Computed properties of La2PdAl6 (P-3m1)

The starting structure is a calculated one from the Alexandria database (agm003507049).

Our DFT code relaxed the cell in r2SCAN, with our DFT code's soft PAW datasets, plane waves to 500 eV, Gaussian smearing of 0.1 eV. That geometry also served for the hybrid HSE06 (our DFT code). A copy was also relaxed with PBEsol (our DFT code) and the machine-learned potential PET-OMAD-S.

Computing times, on virtual CPUs of a shared AMD EPYC server
Method | k-points | One run
r2SCAN (our DFT code) | 7×7×6 | 44 s on 1 CPU
r2SCAN (VASP) | 7×7×6 | not given
PBEsol (our DFT code) | 7×7×6 | 22 s on 1 CPU
TASK (VASP) | 7×7×6 | not given
r2SCAN+SOC (our DFT code) | 7×7×6 | 76 s on 1 CPU
HISS (our DFT code) | 7×7×6 | 40 s on 6 CPUs
HSE06 (our DFT code) | 7×7×6 | 47 s on 6 CPUs
PET-OMAD-S | n/a | under 1 s on 1 CPU
One run is the wall time to compute the 9-atom cell from scratch, at fixed geometry with those k-points, plus any analysis of its bands, orbitals and charges, which differs between methods.

HSE06 tends to make a metal's bands too wide and its moments too large, so a GGA is often nearer to measurement. The density of states is a broadened average over interpolated bands, and can be 20% or more from the value at the Fermi level itself.

Property | Method and value
Formation energy (eV/atom) | r2SCAN gives −0.546, PBEsol gives −0.530, PET-OMAD-S gives −0.519
Volume per atom (Å³) | r2SCAN gives 20.72, PBEsol gives 20.19, PET-OMAD-S gives 19.84
Bulk modulus (GPa) | PBEsol gives 79, PET-OMAD-S gives 78
Density of states at E_F (states/eV per atom) | r2SCAN gives 0.56, HSE06 gives 0.48, PBEsol gives 0.60
Shear modulus (GPa) | PBEsol gives 38, PET-OMAD-S gives 44
Debye temperature from elasticity (K) | PBEsol gives 337, PET-OMAD-S gives 359
Highest phonon at Γ (cm⁻¹) | PBEsol gives 292, PET-OMAD-S gives 339

It has no band gap in r2SCAN, and the states at the Fermi level are mainly Al p and La d. It has none in HISS or HSE06 either.

At 0 K, PBEsol finds no imaginary vibration at the zone centre.

Trigonal, P-3m1 (No. 164), with a = 6.056 Å, c = 5.873 Å
Al 6i (0.1692, 0.3385, 0.322)
Pd 1a (0, 0, 0)
La 2d (2/3, 1/3, 0.160)